Relaxed structures: BaAsF

Films of BaAsF with (010) faces were cut to different thicknesses. Each has the bulk's composition, and bare surfaces. Indices refer to the conventional cell of the ordered crystal (C2/m). On the hexagonal axes of the simpler crystal in which F and As aren't told apart, (010) is of the type {11-20}. The in-plane lattice was held at the bulk's, and all atoms relaxed.

BaAsF (C2/m), relaxed in PBEsol:
{"group": "C2/m", "cell": {"a": 7.701, "b": 4.455, "c": 8.705, "beta": 106.84}, "sites": [["As", "4i", 0.1554, 0.5, 0.9751], ["Ba", "4i", 0.0969, 0, 0.2877], ["F", "4i", 0.1993, 0, 0.5994]]}

BaAsF (C2/m), relaxed in r2SCAN+rVV10:
{"group": "C2/m", "cell": {"a": 7.739, "b": 4.49, "c": 8.753, "beta": 106.74}, "sites": [["As", "4i", 0.1541, 0.5, 0.9753], ["Ba", "4i", 0.0976, 0, 0.2881], ["F", "4i", 0.1992, 0, 0.599]]}

The (010) surface of BaAsF (C2/m), 4.5 Å film, relaxed in r2SCAN:
12
Lattice="8.8016 -0.0113 0 -2.2233 7.4512 0 0 0 15.2267" pbc="T T F"
As 8.324 1.307 6.578
As -1.746 6.133 6.578
F 2.887 2.376 6.747
Ba 5.351 3.1 6.712
Ba 1.227 4.34 6.712
F 3.691 5.064 6.747
Ba 2.339 0.615 8.515
F 4.803 1.338 8.479
F 1.776 6.102 8.479
Ba 4.239 6.825 8.515
As -0.634 2.408 8.648
As 7.213 5.032 8.648

The (010) surface of BaAsF (C2/m), 4.5 Å film, relaxed in PBEsol:
12
Lattice="8.7056 -0.0254 0 -2.2111 7.3782 0 0 0 15.2267" pbc="T T F"
As 8.236 1.264 6.578
As -1.741 6.089 6.578
F 2.846 2.344 6.749
Ba 5.293 3.058 6.726
Ba 1.202 4.295 6.726
F 3.649 5.009 6.749
Ba 2.308 0.606 8.5
F 4.754 1.32 8.477
F 1.74 6.033 8.477
Ba 4.187 6.747 8.5
As -0.636 2.4 8.649
As 7.13 4.953 8.649

The (010) surface of BaAsF (C2/m), 6.7 Å film, relaxed in r2SCAN:
18
Lattice="8.8016 -0.0113 0 -2.2233 7.4512 0 0 0 17.4535" pbc="T T F"
As 8.099 1.022 6.566
As -1.521 6.418 6.566
F 2.974 2.389 6.737
Ba 5.385 3.203 6.689
Ba 1.193 4.237 6.689
F 3.604 5.05 6.737
Ba 2.464 0.712 8.727
F 4.935 1.639 8.727
As -0.445 2.233 8.727
As 7.023 5.207 8.727
F 1.644 5.801 8.727
Ba 4.114 6.728 8.727
F 2.974 2.389 10.716
F 3.604 5.05 10.716
Ba 5.385 3.203 10.765
Ba 1.193 4.237 10.765
As 8.099 1.022 10.887
As -1.521 6.418 10.887

The (010) surface of BaAsF (C2/m), 6.7 Å film, relaxed in PBEsol:
18
Lattice="8.7056 -0.0254 0 -2.2111 7.3782 0 0 0 17.4535" pbc="T T F"
As 8.014 1.012 6.572
As -1.519 6.341 6.572
Ba 5.313 3.14 6.711
Ba 1.181 4.212 6.711
F 2.919 2.358 6.751
F 3.576 4.995 6.751
Ba 2.401 0.711 8.727
F 4.87 1.589 8.727
As -0.474 2.264 8.727
As 6.968 5.089 8.727
F 1.625 5.764 8.727
Ba 4.093 6.642 8.727
F 2.919 2.358 10.703
Ba 5.313 3.14 10.743
Ba 1.181 4.212 10.743
F 3.576 4.995 10.703
As 8.014 1.012 10.881
As -1.519 6.341 10.881

The (010) surface of BaAsF (C2/m), 8.9 Å film, relaxed in r2SCAN:
24
Lattice="8.8016 -0.0113 0 -2.2233 7.4512 0 0 0 19.6802" pbc="T T F"
As 8.119 1.06 6.623
As -1.541 6.38 6.623
Ba 5.346 3.083 6.717
Ba 1.232 4.357 6.717
F 2.909 2.392 6.81
F 3.669 5.048 6.81
Ba 2.352 0.715 8.717
F 4.867 1.486 8.747
As -0.503 2.466 8.662
As 7.081 4.974 8.662
F 1.711 5.954 8.747
Ba 4.226 6.725 8.717
F 2.823 2.229 10.934
F 3.756 5.211 10.934
As 8.193 1.248 11.018
Ba 5.338 2.999 10.963
Ba 1.24 4.441 10.963
As -1.615 6.192 11.018
F 4.781 1.323 12.87
F 1.798 6.117 12.87
Ba 2.344 0.631 12.963
Ba 4.235 6.809 12.963
As -0.429 2.654 13.057
As 7.008 4.785 13.057

The (010) surface of BaAsF (C2/m), 8.9 Å film, relaxed in r2SCAN+rVV10:
24
Lattice="8.7503 -0.0151 0 -2.2136 7.4143 0 0 0 19.6802" pbc="T T F"
As 8.071 1.051 6.622
As -1.534 6.348 6.622
Ba 5.315 3.06 6.72
Ba 1.222 4.339 6.72
F 2.886 2.374 6.824
F 3.651 5.025 6.824
Ba 2.335 0.708 8.732
As -0.506 2.458 8.666
As 7.043 4.942 8.666
Ba 4.202 6.691 8.732
F 4.839 1.475 8.752
F 1.697 5.924 8.752
F 2.804 2.217 10.928
Ba 5.308 2.984 10.948
Ba 1.228 4.415 10.948
F 3.733 5.182 10.928
As 8.149 1.234 11.014
As -1.613 6.165 11.014
F 4.758 1.318 12.856
F 1.779 6.081 12.856
Ba 2.329 0.632 12.96
Ba 4.208 6.768 12.96
As -0.427 2.641 13.058
As 6.964 4.759 13.058
